Computed properties of CaCu2Te2 (P-3m1)

This crystal was built from CaCu2S2 (P-3m1) by replacing S by Te.

Method
Structure relaxed by HSE06 in our DFT code. Also run on that structure: LDA+U (VASP; U = 4 eV on Cu d) and all-electron LDA+SOC (FLEUR). Relaxed separately: r2SCAN (our DFT code).

Computing times, on virtual CPUs of a shared Intel Xeon server
Method | k-points | One run
HSE06 (our DFT code) | 7×7×4 | 93 s on 2 CPUs
HSE06 (VASP) | 4×4×2 | not given
r2SCAN (our DFT code) | 7×7×4 | 67 s on 1 CPU
LDA+U (VASP) | 7×7×4 | not given
LDA+SOC (FLEUR) | 7×7×4 | not given
SCAN (GPAW) | 7×7×4 | not given
v2-sregTM (VASP) | 7×7×4 | not given
HSE12s (our DFT code) | 4×4×2 | 52 s on 1 CPU
One run is the wall time to compute the 5-atom cell from scratch, at fixed geometry with those k-points, plus any analysis of its bands, orbitals and charges, which differs between methods. Semilocal runs correct the energies, forces and stresses of HSE06 (VASP) and HSE12s (our DFT code) for a coarse k-mesh, and a single run's time leaves them out.

Structure
{"space_group": "P-3m1 (No. 164)", "abc_angstrom": [4.391, 4.391, 7.268], "angles": [90, 90, 120], "sites": [["Te", "2d", 0.6667, 0.3333, 0.259], ["Ca", "1a", 0, 0, 0], ["Cu", "2d", 0.3333, 0.6667, 0.3723]]}

Ca has 6 Te at 3.16 Å; Cu has 4 Te at 2.67 to 2.68 Å.

Properties
Property | Method and value
Band gap (eV) | HSE06 gives 1.93, r2SCAN gives 1.30, LDA+U gives 1.18, LDA+SOC gives 0.75
Formation energy (eV/atom) | HSE06 gives −0.826, r2SCAN gives −0.731
Volume per atom (Å³) | HSE06 gives 24.27, r2SCAN gives 23.82
Harmonic-mean electron mass (m_e) | HSE06 gives 0.383, r2SCAN gives 0.424, LDA+U gives 0.396
Harmonic-mean hole mass (m_e) | HSE06 gives 0.26, r2SCAN gives 0.27, LDA+U gives 0.22

In HSE06 the gap is indirect; the valence edge is mainly Te p and Cu d; the conduction edge is mainly Ca d, Cu s and Cu d.

Stability
At 0 K, PBEsol in the program GPAW finds it unstable against strain.